Computed properties of Co2ZrTi2 (I4/mmm)

This crystal was built from Co2ZrSi2 (I4/mmm) by replacing Si by Ti.

Method
The geometry is from PBEsol (420 eV cutoff) under symmetry constraints. Single-point runs followed with r2SCAN. Values from the machine-learned potential MACE-MPA-0 follow a separate relaxation.

Computing times, on virtual CPUs of a shared Intel Xeon (Granite Rapids) server
Method | k-points | One run
PBEsol | 11×11×11 | 50 s on 1 CPU
r2SCAN | 11×11×11 | 3.8 min on 1 CPU
MACE-MPA-0 | n/a | under 1 s on 1 CPU
One run is the wall time to compute the 5-atom cell from scratch, at fixed geometry with those k-points, plus any analysis of its bands, orbitals and charges, which differs between methods.

A machine-learned potential finds that this structure, once disturbed, distorts and gains at least 237 meV per atom. The density of states is a broadened average over interpolated bands, and can be 20% or more from the value at the Fermi level itself. The properties listed below are for a state with no moment on Co.

Structure
The crystal is tetragonal (I4/mmm). Its primitive cell in fractional coordinates:
a, b, c = 6.028, 6.028, 6.028 Å; α, β, γ = 143.33°, 143.33°, 52.83°
Ti 0.374 0.374 0
Ti 0.626 0.626 0
Co 0.75 0.25 0.5
Co 0.25 0.75 0.5
Zr 0 0 0

Properties
Property | PBEsol | MACE-MPA-0 | r2SCAN
Formation energy (eV/atom) | 0.023 | −0.071 | n/a
Volume per atom (Å³) | 15.53 | 15.78 | n/a
Bulk modulus (GPa) | n/a | 138 | n/a
Density of states at E_F (states/eV per atom) | 1.38 | n/a | 1.08

It has no band gap in PBEsol, and the states at the Fermi level are mainly Ti d, Co d and Zr d.

Stability
At 0 K, MACE-MPA-0 finds it unstable, with imaginary vibration in a supercell of 40 atoms (down to 26i cm⁻¹). In PBEsol it is unstable against its elements.